Relaxed structures: In5AlP6

One point defect at a time was put into In5AlP6: P vacancy (site 1 of 6); P vacancy (site 3 of 6). The perfect cell has 36 atoms. Its lattice was held, and the atoms relaxed.

A neutral P vacancy (site 1 of 6) in In5AlP6 (P3m1), 36-atom cell, spin-polarized, relaxed in PBE (VASP):
{"group": "P31m", "cell": {"a": 7.203, "c": 20.385}, "sites": [["Al", "1a", 0, 0, 0.499], ["Al", "2b", "1/3", "2/3", 0.4993], ["In", "1a", 0, 0, 0.0096], ["In", "2b", "1/3", "2/3", 0.0039], ["In", "3c", 0, 0.297, 0.163], ["In", "3c", 0, 0.3336, 0.6613], ["In", "3c", 0, 0.6667, 0.3366], ["In", "3c", 0, 0.67, 0.8332], ["P", "1a", 0, 0, 0.6167], ["P", "2b", "1/3", "2/3", 0.1288], ["P", "2b", "1/3", "2/3", 0.6168], ["P", "3c", 0, 0.33, 0.2916], ["P", "3c", 0, 0.3353, 0.7886], ["P", "3c", 0, 0.6657, 0.4652], ["P", "3c", 0, 0.6697, 0.9607]]}

A neutral P vacancy (site 3 of 6) in In5AlP6 (P3m1), 36-atom cell, spin-polarized, relaxed in PBE (VASP):
{"group": "P31m", "cell": {"a": 7.203, "c": 20.385}, "sites": [["Al", "3c", 0, 0.3586, 0.4949], ["In", "1a", 0, 0, 0.3747], ["In", "1a", 0, 0, 0.8294], ["In", "2b", "1/3", "2/3", 0.3335], ["In", "2b", "1/3", "2/3", 0.8294], ["In", "3c", 0, 0.3342, 0.0019], ["In", "3c", 0, 0.6635, 0.6569], ["In", "3c", 0, 0.6744, 0.1745], ["P", "1a", 0, 0, 0.9568], ["P", "2b", "1/3", "2/3", 0.4616], ["P", "2b", "1/3", "2/3", 0.9562], ["P", "3c", 0, 0.3284, 0.6108], ["P", "3c", 0, 0.3383, 0.1289], ["P", "3c", 0, 0.6662, 0.7839], ["P", "3c", 0, 0.6866, 0.3017]]}
